Relaxed structures: TaMoS2Se2

Biaxial strain was applied to TaMoS2Se2 in the (0001) plane. Positive strain is tensile. The atoms and the rest of the lattice relaxed, so that the only stress is the imposed one.

TaMoS2Se2 (P3m1), -1.5% biaxial strain in the (0001) plane, relaxed in PBE+D3(BJ) (GPAW):
{"group": "P3m1", "cell": {"a": 3.237, "c": 24.802}, "sites": [["Mo", "1a", 0, 0, 0.6221], ["Mo", "1b", "1/3", "2/3", 0.3725], ["S", "1a", 0, 0, 0.3113], ["S", "1b", "1/3", "2/3", 0.1966], ["S", "1b", "1/3", "2/3", 0.5602], ["S", "1b", "1/3", "2/3", 0.6842], ["Se", "1a", 0, 0, 0.4411], ["Se", "1a", 0, 0, 0.8016], ["Se", "1a", 0, 0, 0.9428], ["Se", "1b", "1/3", "2/3", 0.062], ["Ta", "1a", 0, 0, 0.1334], ["Ta", "1b", "1/3", "2/3", 0.8723]]}

TaMoS2Se2 (P3m1), +1.5% biaxial strain in the (0001) plane, relaxed in PBE+D3(BJ) (GPAW):
{"group": "P3m1", "cell": {"a": 3.336, "c": 24.601}, "sites": [["Mo", "1a", 0, 0, 0.6219], ["Mo", "1b", "1/3", "2/3", 0.3731], ["S", "1a", 0, 0, 0.3126], ["S", "1b", "1/3", "2/3", 0.1955], ["S", "1b", "1/3", "2/3", 0.5607], ["S", "1b", "1/3", "2/3", 0.6833], ["Se", "1a", 0, 0, 0.4408], ["Se", "1a", 0, 0, 0.8022], ["Se", "1a", 0, 0, 0.9415], ["Se", "1b", "1/3", "2/3", 0.0628], ["Ta", "1a", 0, 0, 0.1334], ["Ta", "1b", "1/3", "2/3", 0.872]]}

TaMoS2Se2 (P3m1), +3% biaxial strain in the (0001) plane, relaxed in PBE+D3(BJ) (GPAW):
{"group": "P3m1", "cell": {"a": 3.385, "c": 24.496}, "sites": [["Mo", "1a", 0, 0, 0.6218], ["Mo", "1b", "1/3", "2/3", 0.3732], ["S", "1a", 0, 0, 0.313], ["S", "1b", "1/3", "2/3", 0.1952], ["S", "1b", "1/3", "2/3", 0.5609], ["S", "1b", "1/3", "2/3", 0.6829], ["Se", "1a", 0, 0, 0.4406], ["Se", "1a", 0, 0, 0.8026], ["Se", "1a", 0, 0, 0.9411], ["Se", "1b", "1/3", "2/3", 0.0633], ["Ta", "1a", 0, 0, 0.1335], ["Ta", "1b", "1/3", "2/3", 0.8719]]}

TaMoS2Se2 (P3m1), +3% biaxial strain in the (0001) plane, other dimensions held, relaxed in PBE+D3(BJ) (GPAW):
{"group": "P3m1", "cell": {"a": 3.385, "c": 24.699}, "sites": [["Mo", "1a", 0, 0, 0.6219], ["Mo", "1b", "1/3", "2/3", 0.3732], ["S", "1a", 0, 0, 0.3134], ["S", "1b", "1/3", "2/3", 0.1946], ["S", "1b", "1/3", "2/3", 0.5614], ["S", "1b", "1/3", "2/3", 0.6825], ["Se", "1a", 0, 0, 0.4401], ["Se", "1a", 0, 0, 0.8031], ["Se", "1a", 0, 0, 0.9406], ["Se", "1b", "1/3", "2/3", 0.0637], ["Ta", "1a", 0, 0, 0.1334], ["Ta", "1b", "1/3", "2/3", 0.872]]}
